Relaxed structures: Se

A uniaxial stress strained pure Se along [11-20]. Positive strain is tensile. The atoms and the rest of the lattice relaxed, so that the only stress is the imposed one.

Se (P3221), +1.5% uniaxial strain along [11-20], relaxed in PBE+D3(BJ) (VASP):
{"group": "C2", "cell": {"a": 7.002, "b": 4.121, "c": 5.121, "beta": 90.38}, "sites": [["Se", "2a", 0, 0.2455, 0], ["Se", "4c", 0.1242, 0.8772, 0.3335]]}

Se (P3221), +3% uniaxial strain along [11-20], relaxed in PBE+D3(BJ) (VASP):
{"group": "C2", "cell": {"a": 6.972, "b": 4.182, "c": 5.106, "beta": 90.78}, "sites": [["Se", "2a", 0, 0.2431, 0], ["Se", "4c", 0.1243, 0.8785, 0.3337]]}

Se (P3221), +3% uniaxial strain along [11-20], other dimensions held, relaxed in PBE+D3(BJ) (VASP):
{"group": "C2", "cell": {"a": 7.032, "b": 4.182, "c": 5.133, "beta": 90.0}, "sites": [["Se", "2a", 0, 0.2402, 0], ["Se", "4c", 0.1234, 0.8799, 0.3325]]}
